Cubic Zr6Ir7Ni8Al8 from first principles

The starting structure is that of Zr6Ir7Al16 (Fm-3m), with the Al on one of its sites replaced by Ni.

VASP relaxed the atoms and the lattice in PBE, with PBE PAW potentials (Al, Ni_pv, Zr_sv, Ir), a 520 eV cutoff, Gaussian smearing of 0.1 eV and 4×4×4 k-points along the computed cell's own vectors. The spins are collinear and spin–orbit coupling is left out, so no moment has an orbital part. An atom's moment is the part within a sphere round it, so the atoms' moments needn't add up to the cell's.

Computing times, on virtual CPUs of a shared server
Method | k-points | Work | Runs | Total CPU time
PBE (VASP) | 4×4×4 | 1 cell of 29 atoms, relaxed | 4 | 4.1 h
A total includes any relaxation, mostly from another method's geometry, and further runs for band edges, spin states, other properties or references, whose cells and meshes can differ.

The PBE formation energy is against the pure elements, each relaxed by the same method, and has no fitted corrections. In a test on known compounds, such values lay typically 0.05 eV per atom from measured enthalpies, and over 0.18 in one case of ten. It doesn't show whether the crystal is stable against other compounds.

The crystal is cubic, Fm-3m (No. 225), with a = 12.081 Å. These and the sites are of the conventional cell, and the computed one has 29 atoms.

Element | Site | Position | Spin moment in PBE (μB)
Al | 32f | 0.1258, 0.1258, 0.3742 | 0.00
Ni | 32f | 0.1637, 0.1637, 0.1637 | 0.00
Zr | 24e | 0, 0, 0.1956 | 0.00
Ir | 4b | 0, 0, 1/2 | 0.00
Ir | 24d | 0, 1/4, 1/4 | 0.00

Property | Method and value
Net spin moment of the 29-atom cell | PBE gives 0.00 μB
Formation energy | PBE gives −0.631 eV/atom
Volume | PBE gives 15.20 Å³ per atom

In PBE the state given has no atom with a moment of 0.1 μB or more, and no gap or one of under 0.1 eV. Its spins started with sizes of 1.5 μB on Ni. The crystal was first relaxed from a start with parallel spins, and two other patterns of signs were then tried at that geometry. Both ended with much the same moments as the first. An order that wasn't tried may lie lower. The relaxation kept the symmetry of the atoms and their starting spins. Any distortions of under 0.02 Å were then averaged out.